Relaxed structures: CoNiGeSi

Films of CoNiGeSi were cut with (010) or (110) faces. Each has the bulk's composition, and bare surfaces. Indices refer to the conventional cell of the ordered crystal (Pmc21). The in-plane lattice was held at the bulk's, and all atoms relaxed.

The (110) surface of CoNiGeSi (Pmc21), 8.4 Å film, relaxed in PBEsol (Quantum ESPRESSO):
24
Lattice="5.228 0 0 0 6.645 0 0 0 20.5102" pbc="T T F"
Ge 4.309 6.518 6.611
Si 3.613 3.393 6.854
Ni 5.223 1.917 7.283
Ni 2.673 1.334 7.477
Co 2.612 5.28 7.512
Co 5.161 4.717 7.775
Si 1.03 0.002 8.319
Ge 1.589 3.268 8.283
Ge 4.212 1.409 9.332
Si 3.589 4.776 9.428
Ni 0.004 3.389 10.125
Co 2.58 0.048 10.177
Co 5.194 6.138 10.333
Ni 2.618 2.798 10.385
Si 0.975 1.41 11.082
Ge 1.598 4.777 11.178
Ge 4.203 2.918 12.227
Si 3.644 6.185 12.192
Co 2.547 1.469 12.735
Co 5.226 0.906 12.998
Ni 0.059 4.853 13.034
Ni 2.609 4.269 13.227
Si 0.999 2.793 13.656
Ge 1.695 6.313 13.899
